Computed properties of HfZr3Pt4Al2Bi2 (C2)

This crystal was derived from Zr2Pt2AlBi (I-42d) by replacing 25% of the Zr by Hf in an ordered pattern.

How was it computed?
Structure relaxed by r2SCAN in the program VASP. Also run on that structure: the hybrid HSE06 (VASP). Relaxed separately: PBEsol (VASP).

Computing times, on virtual CPUs of a shared Intel Xeon server
Method | k-points | One run
r2SCAN (VASP) | 6×6×6 | 2.8 min on 16 CPUs
PBEsol (VASP) | 6×6×6 | 3.2 min on 8 CPUs
mBJ (VASP) | 6×6×6 | 18 min on 8 CPUs
HSE06 (VASP) | 3×3×3 | 19 min on 16 CPUs
One run is the wall time to compute the 12-atom cell from scratch, at fixed geometry with those k-points, plus any analysis of its bands, orbitals and charges, which differs between methods.

Spin-orbit coupling is left out of the properties listed below, though the crystal holds Bi and Pt.

Where are the atoms?
data_HfZr3Pt4Al2Bi2
_symmetry_space_group_name_H-M 'C2'
_symmetry_Int_Tables_number 5
_cell_length_a 8.985
_cell_length_b 12.682
_cell_length_c 6.35
_cell_angle_alpha 90
_cell_angle_beta 134.9
_cell_angle_gamma 90
loop_
_atom_site_label
_atom_site_fract_x
_atom_site_fract_y
_atom_site_fract_z
Al1 0 0.2495 0.5
Al2 0 0.0002 0
Hf1 0 0.0047 0.5
Zr1 0 0.4952 0.5
Zr2 0 0.2456 0
Zr3 0 0.7549 0
Pt1 0.2728 0.6243 0.0245
Pt2 0.2521 0.3759 0.5215
Bi1 0 0.7493 0.5
Bi2 0 0.5001 0

What is known of its stability?
At 0 K, the machine-learned potential PET-MAD-S 1.6 finds no imaginary vibration at the zone centre.

What does the calculation predict?
Property | r2SCAN | HSE06 | PBEsol
Band gap (eV) | 1.06 | 1.25 | 0.93
Formation energy (eV/atom) | −1.029 | n/a | −0.906
Volume per atom (Å³) | 21.35 | n/a | 20.97
Harmonic-mean electron mass (m_e) | 0.711 | n/a | 0.690
Harmonic-mean hole mass (m_e) | 0.59 | n/a | 1.18

In r2SCAN the gap is direct; the valence edge is mainly Zr d and Pt p; the conduction edge is mainly Pt d and Zr d.